Relaxed structures: TlAgCdS2

In TlAgCdS2, every Ag atom was replaced by Na, Cu or Au. Each began in the structure of TlAgCdS2, and the atoms and the lattice relaxed within its symmetry.

TlAgCdS2 (P2/c), relaxed in PBEsol (VASP):
{"group": "P2/c", "cell": {"a": 6.791, "b": 5.441, "c": 6.947, "beta": 105.07}, "sites": [["Ag", "2b", 0.5, 0.5, 0], ["Cd", "2f", 0.5, 0.0092, 0.75], ["S", "4g", 0.2534, 0.1913, 0.9431], ["Tl", "2e", 0, 0.3123, 0.25]]}

TlAgCdS2 (P2/c), relaxed in LDA (SIESTA):
{"group": "P2/c", "cell": {"a": 6.7, "b": 5.398, "c": 6.8, "beta": 106.11}, "sites": [["Ag", "2b", 0.5, 0.5, 0], ["Cd", "2f", 0.5, 0.01, 0.75], ["S", "4g", 0.2455, 0.1899, 0.9373], ["Tl", "2e", 0, 0.3097, 0.25]]}

TlAuCdS2 (P2/c), relaxed in r2SCAN (VASP):
{"group": "P2/c", "cell": {"a": 6.762, "b": 5.584, "c": 7.164, "beta": 105.27}, "sites": [["Au", "2b", 0.5, 0.5, 0], ["Cd", "2f", 0.5, 0.0179, 0.75], ["S", "4g", 0.2603, 0.1941, 0.9493], ["Tl", "2e", 0, 0.3286, 0.25]]}

TlAuCdS2 (P2/c), relaxed in LDA (SIESTA):
{"group": "P2/c", "cell": {"a": 6.522, "b": 5.398, "c": 6.971, "beta": 106.58}, "sites": [["Au", "2b", 0.5, 0.5, 0], ["Cd", "2f", 0.5, 0.0221, 0.75], ["S", "4g", 0.244, 0.1883, 0.9445], ["Tl", "2e", 0, 0.3216, 0.25]]}

TlAuCdS2 (P2/c), held on the lattice of TlAgCdS2, relaxed in PBEsol (VASP):
{"group": "P2/c", "cell": {"a": 6.791, "b": 5.442, "c": 6.947, "beta": 105.06}, "sites": [["Au", "2b", 0.5, 0.5, 0], ["Cd", "2f", 0.5, 0.0147, 0.75], ["S", "4g", 0.2549, 0.1959, 0.9455], ["Tl", "2e", 0, 0.3245, 0.25]]}
